Relaxed structures: MnTe

Hydrostatic pressure was applied to MnTe. The atoms and the lattice relaxed at each pressure.

MnTe (I-4m2), spin-polarized, relaxed in PBEsol (Quantum ESPRESSO):
{"group": "I-4m2", "cell": {"a": 4.402, "c": 6.044}, "sites": [["Mn", "2b", 0, 0, 0.5], ["Te", "2c", 0, 0.5, 0.25]]}

MnTe (I-4m2), at 1.5 GPa, spin-polarized, relaxed in PBEsol (Quantum ESPRESSO) (doubtful):
{"group": "I-4m2", "cell": {"a": 4.366, "c": 5.938}, "sites": [["Mn", "2b", 0, 0, 0.5], ["Te", "2c", 0, 0.5, 0.25]]}

MnTe (I-4m2), at 3 GPa, spin-polarized, relaxed in PBEsol (Quantum ESPRESSO) (doubtful):
{"group": "I-4m2", "cell": {"a": 4.338, "c": 5.839}, "sites": [["Mn", "2b", 0, 0, 0.5], ["Te", "2c", 0, 0.5, 0.25]]}

MnTe (I-4m2), at 6 GPa, spin-polarized, relaxed in PBEsol (Quantum ESPRESSO) (doubtful):
{"group": "I-4m2", "cell": {"a": 4.313, "c": 5.589}, "sites": [["Mn", "2b", 0, 0, 0.5], ["Te", "2c", 0, 0.5, 0.25]]}
